Relaxed structures: Na3SbS4

In Na3SbS4, every Sb atom was replaced by As or Bi. Each began in the structure of Na3SbS4, and the atoms and the lattice relaxed within its symmetry.

Na3SbS4 (I-43m), relaxed in r2SCAN-L (VASP):
{"group": "I-43m", "cell": {"a": 7.149}, "sites": [["Na", "6b", 0, 0, 0.5], ["S", "8c", 0.1896, 0.1896, 0.8104], ["Sb", "2a", 0, 0, 0]]}

Na3SbS4 (I-43m), relaxed in r2SCAN+D4 (VASP):
{"group": "I-43m", "cell": {"a": 7.125}, "sites": [["Na", "6b", 0, 0, 0.5], ["S", "8c", 0.1901, 0.1901, 0.8099], ["Sb", "2a", 0, 0, 0]]}

Na3SbS4 (I-43m), relaxed in r2SCANh (VASP):
{"group": "I-43m", "cell": {"a": 7.147}, "sites": [["Na", "6b", 0, 0, 0.5], ["S", "8c", 0.1887, 0.1887, 0.8113], ["Sb", "2a", 0, 0, 0]]}

Na3AsS4 (I-43m), relaxed in HSE06 (VASP):
{"group": "I-43m", "cell": {"a": 7.075}, "sites": [["As", "2a", 0, 0, 0], ["Na", "6b", 0, 0, 0.5], ["S", "8c", 0.1771, 0.1771, 0.8229]]}

Na3AsS4 (I-43m), relaxed in PBEsol+D3(BJ) (GPAW):
{"group": "I-43m", "cell": {"a": 6.828}, "sites": [["As", "2a", 0, 0, 0], ["Na", "6b", 0, 0, 0.5], ["S", "8c", 0.1852, 0.1852, 0.8148]]}

Na3AsS4 (I-43m), relaxed in r2SCAN-L (VASP):
{"group": "I-43m", "cell": {"a": 7.064}, "sites": [["As", "2a", 0, 0, 0], ["Na", "6b", 0, 0, 0.5], ["S", "8c", 0.1788, 0.1788, 0.8212]]}

Na3AsS4 (I-43m), relaxed in r2SCAN+D4 (VASP):
{"group": "I-43m", "cell": {"a": 6.99}, "sites": [["As", "2a", 0, 0, 0], ["Na", "6b", 0, 0, 0.5], ["S", "8c", 0.1799, 0.1799, 0.8201]]}

Na3AsS4 (I-43m), relaxed in r2SCANh (VASP):
{"group": "I-43m", "cell": {"a": 7.025}, "sites": [["As", "2a", 0, 0, 0], ["Na", "6b", 0, 0, 0.5], ["S", "8c", 0.1784, 0.1784, 0.8216]]}

Na3BiS4 (I-43m), relaxed in PBEsol+D3(BJ) (GPAW):
{"group": "I-43m", "cell": {"a": 6.969}, "sites": [["Bi", "2a", 0, 0, 0], ["Na", "6b", 0, 0, 0.5], ["S", "8c", 0.2032, 0.2032, 0.7968]]}

Na3BiS4 (I-43m), relaxed in r2SCAN-L (VASP):
{"group": "I-43m", "cell": {"a": 7.178}, "sites": [["Bi", "2a", 0, 0, 0], ["Na", "6b", 0, 0, 0.5], ["S", "8c", 0.1978, 0.1978, 0.8022]]}

Na3BiS4 (I-43m), relaxed in r2SCAN+D4 (VASP):
{"group": "I-43m", "cell": {"a": 7.175}, "sites": [["Bi", "2a", 0, 0, 0], ["Na", "6b", 0, 0, 0.5], ["S", "8c", 0.1972, 0.1972, 0.8028]]}

Na3BiS4 (I-43m), relaxed in r2SCANh (VASP):
{"group": "I-43m", "cell": {"a": 7.198}, "sites": [["Bi", "2a", 0, 0, 0], ["Na", "6b", 0, 0, 0.5], ["S", "8c", 0.1956, 0.1956, 0.8044]]}

Na3BiS4 (I-43m), held on the lattice of Na3SbS4, relaxed in PBEsol+D3(BJ) (GPAW):
{"group": "I-43m", "cell": {"a": 6.932}, "sites": [["Bi", "2a", 0, 0, 0], ["Na", "6b", 0, 0, 0.5], ["S", "8c", 0.2042, 0.2042, 0.7958]]}

Na3BiS4 (I-43m), held on the lattice of Na3SbS4, relaxed in r2SCAN-L (VASP):
{"group": "I-43m", "cell": {"a": 7.148}, "sites": [["Bi", "2a", 0, 0, 0], ["Na", "6b", 0, 0, 0.5], ["S", "8c", 0.1985, 0.1985, 0.8015]]}

Na3BiS4 (I-43m), held on the lattice of Na3SbS4, relaxed in r2SCAN+D4 (VASP):
{"group": "I-43m", "cell": {"a": 7.125}, "sites": [["Bi", "2a", 0, 0, 0], ["Na", "6b", 0, 0, 0.5], ["S", "8c", 0.1984, 0.1984, 0.8016]]}

Na3BiS4 (I-43m), held on the lattice of Na3SbS4, relaxed in r2SCANh (VASP):
{"group": "I-43m", "cell": {"a": 7.147}, "sites": [["Bi", "2a", 0, 0, 0], ["Na", "6b", 0, 0, 0.5], ["S", "8c", 0.1968, 0.1968, 0.8032]]}
